Relaxed structures: Zn4S3Te

Films of Zn4S3Te with (11-20) faces were cut to different thicknesses. Each has the bulk's composition, and bare surfaces. The in-plane lattice was held at the bulk's, and all atoms relaxed.

The (11-20) surface of Zn4S3Te (P3m1), 3.9 Å film, relaxed in PBEsol (VASP):
16
Lattice="12.838 0 0 0 6.7773 0 0 0 14.9564" pbc="T T F"
Te 7.339 1.187 5.998
S 4.067 3.43 6.45
S 10.611 3.439 6.461
S 0.939 5.487 6.502
Zn 9.62 1.52 7.124
Zn 6.198 3.171 7.162
Zn 12.739 3.606 7.174
Zn 3.048 5.269 7.255
Zn 3.048 1.881 7.701
Zn 12.739 0.217 7.783
Zn 9.62 4.909 7.833
Zn 6.198 6.56 7.794
S 4.067 0.041 8.506
S 10.611 0.05 8.496
S 0.939 2.098 8.454
Te 7.339 4.576 8.958

The (11-20) surface of Zn4S3Te (P3m1), 5.9 Å film, relaxed in PBEsol (VASP):
24
Lattice="12.838 0 0 0 6.7773 0 0 0 16.9128" pbc="T T F"
Te 7.29 0.952 6.084
S 3.865 3.281 6.442
S 10.585 3.506 6.454
S 0.877 5.686 6.508
Zn 6.078 3.082 6.742
Zn 9.652 1.509 6.935
Zn 12.762 3.692 6.956
Zn 3.037 5.294 6.998
S 4.028 0.029 8.456
S 10.615 0.036 8.456
Zn 6.401 0.182 8.456
S 0.876 2.221 8.456
Zn 3.228 2.284 8.456
Te 7.308 4.531 8.456
Zn 9.945 4.512 8.456
Zn 0.152 6.749 8.456
Zn 3.037 5.294 9.915
Zn 9.652 1.509 9.978
Zn 12.762 3.692 9.956
Zn 6.078 3.082 10.171
S 0.877 5.686 10.405
S 3.865 3.281 10.47
S 10.585 3.506 10.459
Te 7.29 0.952 10.829

The (11-20) surface of Zn4S3Te (P3m1), 7.8 Å film, relaxed in PBEsol (VASP):
32
Lattice="12.838 0 0 0 6.7773 0 0 0 18.8692" pbc="T T F"
Te 7.311 1.013 5.911
S 3.869 3.302 6.46
S 10.579 3.471 6.498
S 0.857 5.628 6.527
Zn 6.079 3.054 6.79
Zn 9.599 1.5 7.008
Zn 12.732 3.669 7.093
Zn 2.995 5.27 7.116
Zn 6.306 0.13 8.148
Zn 3.22 2.259 8.404
Zn 9.897 4.558 8.405
Zn 0.112 6.769 8.372
S 3.986 0.02 8.496
S 10.601 0.043 8.489
S 0.873 2.216 8.547
Te 7.268 4.538 8.492
S 0.873 5.604 10.322
Te 7.268 1.15 10.378
S 3.986 3.409 10.374
S 10.601 3.432 10.38
Zn 9.897 1.169 10.465
Zn 0.112 3.381 10.497
Zn 3.22 5.648 10.466
Zn 6.306 3.519 10.722
Zn 12.732 0.281 11.776
Zn 2.995 1.881 11.754
Zn 9.599 4.889 11.861
Zn 6.079 6.443 12.079
S 0.857 2.24 12.342
S 10.579 0.082 12.371
S 3.869 6.69 12.409
Te 7.311 4.402 12.958

The (11-20) surface of Zn4S3Te (P3m1), 9.8 Å film, relaxed in PBEsol (VASP):
40
Lattice="12.838 0 0 0 6.7773 0 0 0 20.8256" pbc="T T F"
Te 7.305 0.973 5.909
S 3.823 3.285 6.477
S 10.571 3.464 6.518
S 0.838 5.64 6.59
Zn 6.044 3.029 6.678
Zn 9.586 1.492 7.01
Zn 12.721 3.667 7.097
Zn 2.983 5.267 7.129
Zn 6.311 0.127 8.181
Te 7.275 4.531 8.315
Zn 9.897 4.54 8.446
S 3.986 0.035 8.491
S 10.589 0.03 8.502
S 0.86 2.204 8.543
Zn 3.197 2.268 8.453
Zn 0.1 6.756 8.465
Te 7.261 1.123 10.413
Zn 9.897 1.198 10.413
Zn 0.124 3.403 10.413
S 3.907 3.405 10.413
S 10.62 3.447 10.413
Zn 6.215 3.478 10.413
S 0.867 5.648 10.413
Zn 3.233 5.675 10.413
S 3.986 0.035 12.335
S 10.589 0.03 12.324
S 0.86 2.204 12.283
Zn 3.197 2.268 12.373
Zn 9.897 4.54 12.379
Zn 0.1 6.756 12.361
Te 7.275 4.531 12.511
Zn 6.311 0.127 12.645
Zn 12.721 3.667 13.729
Zn 2.983 5.267 13.697
Zn 9.586 1.492 13.816
Zn 6.044 3.029 14.147
S 0.838 5.64 14.236
S 3.823 3.285 14.348
S 10.571 3.464 14.307
Te 7.305 0.973 14.917
